HoNi6Ge4Si2 (P6/mmm)

The starting structure is that of TbCr6Ge6 (P6/mmm), with Tb replaced by Ho, Cr replaced by Ni, and the Ge on one of its sites replaced by Si.

VASP relaxed the atoms and the lattice in PBE, with PBE PAW potentials (Si, Ni_pv, Ge_d, Ho_3), a 520 eV cutoff, Gaussian smearing of 0.1 eV and 6×6×4 k-points along the computed cell's own vectors. The spins are collinear and spin–orbit coupling is left out, so no moment has an orbital part. An atom's moment is the part within a sphere round it, so the atoms' moments needn't add up to the cell's.

Computing times, on virtual CPUs of a shared Intel Xeon server
Method | k-points | Work | Runs | Total CPU time
PBE (VASP) | 6×6×4 | 1 cell of 13 atoms, relaxed | 5 | 3.1 h
A total includes any relaxation, mostly from another method's geometry, and further runs for band edges, spin states, other properties or references, whose cells and meshes can differ.

The 4f electrons of Ho are frozen in the core, as in Ho³⁺, so no computed moment includes theirs. By Hund's rules the free ion has 10 μB, from spin and orbit together, and a crystal's field can lower that. The PBE formation energy is against the pure elements, each relaxed by the same method, and has no fitted corrections. In a test on known compounds, such values lay typically 0.05 eV per atom from measured enthalpies, and over 0.18 in one case of ten. It doesn't show whether the crystal is stable against other compounds.

The crystal is hexagonal (P6/mmm). Its 13-atom cell in extended XYZ format, in Å:
13
Lattice="5.1005 0 0 -2.5503 4.4172 0 0 0 7.8123" pbc="T T T"
Si 2.55 1.472 3.906
Si 0 2.945 3.906
Ni 1.275 2.209 5.781
Ni 2.55 0 5.781
Ni -1.275 2.209 5.781
Ni 1.275 2.209 2.031
Ni 2.55 0 2.031
Ni -1.275 2.209 2.031
Ge 2.55 1.472 0
Ge 0 2.945 0
Ge 0 0 5.107
Ge 0 0 2.705
Ho 0 0 0

Spin moments in μB, without the 4f electrons of Ho, in the same order of atoms:
PBE: 0.00 0.00 0.00 0.00 0.00 0.00 0.00 0.00 0.00 0.00 0.00 0.00 0.00

Net spin moment of the 13-atom cell, without the 4f electrons of Ho: PBE gives 0.00 μB
Formation energy: PBE gives −0.447 eV/atom
Volume: PBE gives 13.54 Å³ per atom

In PBE the state given has no atom with a moment of 0.1 μB or more, and no gap or one of under 0.1 eV. Its spins started with sizes of 1.5 μB on Ni. The crystal was first relaxed from a start with parallel spins, and two other patterns of signs were then tried at that geometry. Both ended with much the same moments as the first. An order that wasn't tried may lie lower. The relaxation kept the symmetry of the atoms and their starting spins. Any distortions of under 0.02 Å were then averaged out.